Relaxed structures: AlB3N4

In AlB3N4, every N atom was replaced by P, As or Sb. Each began in the structure of AlB3N4, and the atoms and the lattice relaxed within its symmetry.

AlB3Sb4 (P-6m2), unstable to distortion according to a learned potential, relaxed in PBE+D3(BJ) (GPAW):
{"group": "P-6m2", "cell": {"a": 3.99, "c": 12.285}, "sites": [["Al", "1b", 0, 0, 0.5], ["B", "1a", 0, 0, 0], ["B", "2g", 0, 0, 0.301], ["Sb", "1e", "2/3", "1/3", 0], ["Sb", "1f", "2/3", "1/3", 0.5], ["Sb", "2h", "1/3", "2/3", 0.2481]]}
